Computed properties of MgZnSnO4 (C2/m)

The starting structure is that of Mg2SiO4 (P-3m1), with half of the Mg replaced by Zn and Si replaced by Sn in one ordered arrangement.

The geometry is from PBE (VASP, 520 eV cutoff) under symmetry constraints. Single-point runs followed with the hybrid HSE06@PBE (GPAW). Values from the machine-learned potential MACE-MPA-0 follow a separate relaxation.

Computing times, on virtual CPUs of a shared server
Method | k-points | One run
PBE (VASP) | 5×5×5 | not given
HSE06@PBE (GPAW) | 3×3×3 | 12 min on 4 CPUs
MACE-MPA-0 | n/a | under 1 s on 1 CPU
One run is the wall time to compute the 14-atom cell from scratch, at fixed geometry with those k-points, plus any analysis of its bands, orbitals and charges, which differs between methods.

A machine-learned potential finds that this structure, once disturbed, distorts and gains at least 33 meV per atom.

data_MgZnSnO4
_symmetry_space_group_name_H-M 'C2/m'
_symmetry_Int_Tables_number 12
_cell_length_a 10.563
_cell_length_b 6.253
_cell_length_c 5.347
_cell_angle_alpha 90
_cell_angle_beta 100.49
_cell_angle_gamma 90
loop_
_atom_site_label
_atom_site_fract_x
_atom_site_fract_y
_atom_site_fract_z
O1 0.6426 0 0.3239
O2 0.1501 0 0.2631
O3 0.3603 0.2574 0.2034
Mg1 0.25 0.25 0.5
Zn1 0 0 0
Zn2 0 0.5 0.5
Sn1 0.7285 0 0.0041

Property | Method and value
Band gap (eV) | PBE gives 1.37, HSE06@PBE gives 2.95
Formation energy (eV/atom) | PBE gives −1.758, MACE-MPA-0 gives −1.906
Volume per atom (Å³) | PBE gives 12.40, MACE-MPA-0 gives 12.46
Bulk modulus (GPa) | MACE-MPA-0 gives 94
Harmonic-mean electron mass (m_e) | PBE gives 0.276
Harmonic-mean hole mass (m_e) | PBE gives 1.51

In PBE the gap is indirect; the valence edge is mainly O p.

At 0 K, MACE-MPA-0 finds it unstable, with imaginary vibration at the zone centre (down to 98i cm⁻¹).